BaNa6P (R-3m)

BaNa6P was derived from CsNa6Sb (R-3m; itself made from CsK3 by substitution) by replacing Cs by Rb, then replacing Rb by Ba, then replacing Sb by P.

Structure relaxed by r2SCAN in the program VASP. Relaxed separately: PBEsol (VASP).

Computing times, on virtual CPUs of a shared Intel Xeon server
Method | k-points | One run
r2SCAN (VASP) | 8×8×8 | 4.9 min on 8 CPUs
PBEsol (VASP) | 8×8×8 | 2.8 min on 4 CPUs
LAK (VASP) | 8×8×8 | 25 min on 6 CPUs
One run is the wall time to compute the 8-atom cell from scratch, at fixed geometry with those k-points, plus any analysis of its bands, orbitals and charges, which differs between methods.

An atom moved by 1.7 Å as the cell relaxed, so its bonds may not be those that it was built with. The cell's proportions changed by 45% as it relaxed. A machine-learned potential finds that this structure, once disturbed, distorts and gains at least 33 meV per atom. The formation energy's elemental references include orthorhombic P. The density of states is a broadened average over interpolated bands, and can be 20% or more from the value at the Fermi level itself.

The crystal is trigonal (R-3m). Its primitive cell in fractional coordinates:
a, b, c = 4.929, 4.929, 16.013 Å; α, β, γ = 90°, 98.85°, 120°
Na 0.8846 0.4423 0.327
Na 0.3164 0.1582 0.4746
Na 0.4549 0.7274 0.1823
Na 0.6836 0.8418 0.5254
Na 0.1154 0.5577 0.673
Na 0.5451 0.2726 0.8177
P 0 0.5 0.5
Ba 0 0 0

Formation energy (eV/atom): r2SCAN gives −0.109, PBEsol gives −0.043
Volume per atom (Å³): r2SCAN gives 41.45, PBEsol gives 39.42
Density of states at E_F (states/eV per atom): r2SCAN gives 0.49, PBEsol gives 0.51

It has no band gap in r2SCAN. Local-orbital rev-vdW-DF2 in the program CP2K has no result, as its relaxation didn't settle in 14 steps. The machine-learned potential SevenNet-l3i5 has no result, as it relaxes the parent to another structure.